Relaxed structures: Pt3NiSi4

Shear strain was applied to Pt3NiSi4 between [100] and [010]. The strain is the decrease of the right angle between them, in hundredths of a radian. Indices refer to the conventional cell of the ordered crystal (P21/m). Only the atoms relaxed in the strained cells.

Pt3NiSi4 (P21/m), +1.2% shear strain between [100] and [010], relaxed in PBEsol (VASP):
{"group": "P-1", "cell": {"a": 3.536, "b": 5.45, "c": 11.737, "alpha": 89.79, "beta": 90.0, "gamma": 89.31}, "sites": [["Ni", "2i", 0.2492, 0.0062, 0.5911], ["Pt", "2i", 0.2489, 0.4969, 0.1565], ["Pt", "2i", 0.2498, 0.5042, 0.649], ["Pt", "2i", 0.251, 0.998, 0.0984], ["Si", "2i", 0.2473, 0.1649, 0.7792], ["Si", "2i", 0.2492, 0.6783, 0.9582], ["Si", "2i", 0.2493, 0.7, 0.4585], ["Si", "2i", 0.25, 0.1692, 0.3045]]}

Pt3NiSi4 (P21/m), +2.4% shear strain between [100] and [010], relaxed in PBEsol (VASP):
{"group": "P-1", "cell": {"a": 3.536, "b": 5.45, "c": 11.737, "alpha": 89.79, "beta": 89.99, "gamma": 88.62}, "sites": [["Ni", "2i", 0.2484, 0.006, 0.591], ["Pt", "2i", 0.2479, 0.4967, 0.1565], ["Pt", "2i", 0.2495, 0.504, 0.649], ["Pt", "2i", 0.252, 0.9978, 0.0984], ["Si", "2i", 0.2447, 0.1646, 0.7791], ["Si", "2i", 0.2484, 0.6782, 0.9582], ["Si", "2i", 0.2486, 0.6999, 0.4585], ["Si", "2i", 0.25, 0.1691, 0.3045]]}

Pt3NiSi4 (P21/m), +3.6% shear strain between [100] and [010], relaxed in PBEsol (VASP):
{"group": "P-1", "cell": {"a": 3.536, "b": 5.451, "c": 11.737, "alpha": 89.79, "beta": 89.99, "gamma": 87.94}, "sites": [["Ni", "2i", 0.2476, 0.0058, 0.591], ["Pt", "2i", 0.2469, 0.4964, 0.1565], ["Pt", "2i", 0.2492, 0.5037, 0.6491], ["Pt", "2i", 0.2531, 0.9975, 0.0984], ["Si", "2i", 0.2419, 0.1641, 0.779], ["Si", "2i", 0.2475, 0.6781, 0.9583], ["Si", "2i", 0.2478, 0.6996, 0.4586], ["Si", "2i", 0.25, 0.1688, 0.3045]]}
